Crystal record: TaNbSe5 (P1)

TaNbSe5 was built from Ta2O5 (Cm) by replacing 50% of the Ta by Nb in an ordered pattern, then replacing O by Se.

The geometry is from r2SCAN (our DFT code, 500 eV cutoff). Single-point runs followed with the hybrid HSE06@PBE (GPAW). Values from PBEsol (our DFT code) follow a separate relaxation.

Computing times, on virtual CPUs of a shared Intel Xeon (Granite Rapids) server
Method | k-points | One run
r2SCAN (our DFT code) | 3×3×3 | 3 min on 8 CPUs
r2SCAN (VASP) | 3×3×3 | not given
PBEsol (our DFT code) | 3×3×3 | 2.9 min on 4 CPUs
r2SCAN+D3(BJ)-ATM (our DFT code) | 3×3×3 | 2.6 min on 6 CPUs
HSE06@PBE (GPAW) | 2×2×2 | not given
One run is the wall time to compute the 21-atom cell from scratch, at fixed geometry with those k-points, plus any analysis of its bands, orbitals and charges, which differs between methods.

The crystal is triclinic (P1). Its primitive cell in POSCAR format:
TaNbSe5
1.0
0.0049 9.003 0.004
4.6979 -0.0009 -7.6656
-8.0963 -4.506 -0.1471
Se Ta Nb
15 3 3
Direct
0.98 0.1127 0.9589
0.8308 0.3229 0.6621
0.0918 0.6527 0.7316
0.4389 0.9574 0.3326
0.1545 0.0489 0.7375
0.6994 0.7056 0.4007
0.4229 0.2834 0.2331
0.4861 0.8649 0.9727
0.2759 0.2998 0.552
0.895 0.9575 0.3347
0.5828 0.0492 0.736
0.8097 0.2849 0.235
0.6398 0.6535 0.7317
0.1873 0.6459 0.3752
0.0495 0.8374 0.0975
0.2373 0.9671 0.0181
0.8028 0.0314 0.604
0.3198 0.5953 0.6391
0.7831 0.9692 0.0227
0.7246 0.4593 0.4517
0.2383 0.9803 0.4734

Property | Method and value
Band gap (eV) | r2SCAN gives 0.29, HSE06@PBE gives 0.81, PBEsol gives 0.08
Formation energy (eV/atom) | r2SCAN gives −0.607, PBEsol gives −0.478
Volume per atom (Å³) | r2SCAN gives 26.89, PBEsol gives 25.96

At 0 K, the machine-learned potential MACE-MPA-0+D3(BJ) finds no imaginary vibration at the zone centre.